Relaxed structures: SrSnO3

In SrSnO3, every Sn atom was replaced by Co or Zr. Each began in the structure of SrSnO3, and the atoms and the lattice relaxed within its symmetry.

SrCoO3 (Pm-3m), spin-polarized, unstable to distortion according to a learned potential, relaxed in PBEsol (ABINIT):
{"group": "Pm-3m", "cell": {"a": 3.769}, "sites": [["Co", "1b", 0.5, 0.5, 0.5], ["O", "3c", 0, 0.5, 0.5], ["Sr", "1a", 0, 0, 0]]}

SrCoO3 (Pm-3m), held on the lattice of SrSnO3, spin-polarized, relaxed in PBEsol (ABINIT):
{"group": "Pm-3m", "cell": {"a": 4.066}, "sites": [["Co", "1b", 0.5, 0.5, 0.5], ["O", "3c", 0, 0.5, 0.5], ["Sr", "1a", 0, 0, 0]]}

SrCoO3 (Pm-3m), held on the lattice of SrSnO3, spin-polarized, relaxed in PBE (Quantum ESPRESSO):
{"group": "Pm-3m", "cell": {"a": 4.108}, "sites": [["Co", "1b", 0.5, 0.5, 0.5], ["O", "3c", 0, 0.5, 0.5], ["Sr", "1a", 0, 0, 0]]}
